Relaxed structures: In3GaSe4

A uniaxial stress strained In3GaSe4 along [001]. Positive strain is tensile. Indices refer to the conventional cell of the ordered crystal (Cmmm). On the cubic axes of the simpler crystal in which Ga and In aren't told apart, [001] is of the type <110>. The atoms and the rest of the lattice relaxed, so that the only stress is the imposed one.

In3GaSe4 (Cmmm), relaxed in r2SCAN:
{"group": "Cmmm", "cell": {"a": 8.215, "b": 11.64, "c": 4.086}, "sites": [["Ga", "2c", 0, 0.5, 0.5], ["In", "2d", 0, 0, 0.5], ["In", "4e", 0.25, 0.25, 0], ["Se", "4g", 0.241, 0, 0], ["Se", "4j", 0, 0.2454, 0.5]]}

In3GaSe4 (Cmmm), -1.5% uniaxial strain along [001], relaxed in r2SCAN:
{"group": "Cmmm", "cell": {"a": 8.256, "b": 11.705, "c": 4.025}, "sites": [["Ga", "2c", 0, 0.5, 0.5], ["In", "2d", 0, 0, 0.5], ["In", "4e", 0.25, 0.25, 0], ["Se", "4g", 0.2408, 0, 0], ["Se", "4j", 0, 0.246, 0.5]]}

In3GaSe4 (Cmmm), -1.5% uniaxial strain along [001], relaxed in PBEsol:
{"group": "Cmmm", "cell": {"a": 8.147, "b": 11.543, "c": 3.988}, "sites": [["Ga", "2c", 0, 0.5, 0.5], ["In", "2d", 0, 0, 0.5], ["In", "4e", 0.25, 0.25, 0], ["Se", "4g", 0.2496, 0, 0], ["Se", "4j", 0, 0.2503, 0.5]]}

In3GaSe4 (Cmmm), +1.5% uniaxial strain along [001], relaxed in r2SCAN:
{"group": "Cmmm", "cell": {"a": 8.18, "b": 11.559, "c": 4.148}, "sites": [["Ga", "2c", 0, 0.5, 0.5], ["In", "2d", 0, 0, 0.5], ["In", "4e", 0.25, 0.25, 0], ["Se", "4g", 0.2413, 0, 0], ["Se", "4j", 0, 0.2453, 0.5]]}

In3GaSe4 (Cmmm), +1.5% uniaxial strain along [001], relaxed in PBEsol:
{"group": "Cmmm", "cell": {"a": 8.049, "b": 11.43, "c": 4.109}, "sites": [["Ga", "2c", 0, 0.5, 0.5], ["In", "2d", 0, 0, 0.5], ["In", "4e", 0.25, 0.25, 0], ["Se", "4g", 0.2492, 0, 0], ["Se", "4j", 0, 0.2497, 0.5]]}

In3GaSe4 (Cmmm), +3% uniaxial strain along [001], relaxed in r2SCAN:
{"group": "Cmmm", "cell": {"a": 8.155, "b": 11.463, "c": 4.209}, "sites": [["Ga", "2c", 0, 0.5, 0.5], ["In", "2d", 0, 0, 0.5], ["In", "4e", 0.25, 0.25, 0], ["Se", "4g", 0.2416, 0, 0], ["Se", "4j", 0, 0.2453, 0.5]]}

In3GaSe4 (Cmmm), +3% uniaxial strain along [001], relaxed in PBEsol:
{"group": "Cmmm", "cell": {"a": 8.0, "b": 11.375, "c": 4.17}, "sites": [["Ga", "2c", 0, 0.5, 0.5], ["In", "2d", 0, 0, 0.5], ["In", "4e", 0.25, 0.25, 0], ["Se", "4g", 0.2494, 0, 0], ["Se", "4j", 0, 0.2498, 0.5]]}

In3GaSe4 (Cmmm), +3% uniaxial strain along [001], other dimensions held, relaxed in r2SCAN:
{"group": "Cmmm", "cell": {"a": 8.215, "b": 11.64, "c": 4.209}, "sites": [["Ga", "2c", 0, 0.5, 0.5], ["In", "2d", 0, 0, 0.5], ["In", "4e", 0.25, 0.25, 0], ["Se", "4g", 0.2389, 0, 0], ["Se", "4j", 0, 0.2436, 0.5]]}

In3GaSe4 (Cmmm), +3% uniaxial strain along [001], other dimensions held, relaxed in PBEsol:
{"group": "Cmmm", "cell": {"a": 8.097, "b": 11.486, "c": 4.17}, "sites": [["Ga", "2c", 0, 0.5, 0.5], ["In", "2d", 0, 0, 0.5], ["In", "4e", 0.25, 0.25, 0], ["Se", "4g", 0.2468, 0, 0], ["Se", "4j", 0, 0.2483, 0.5]]}
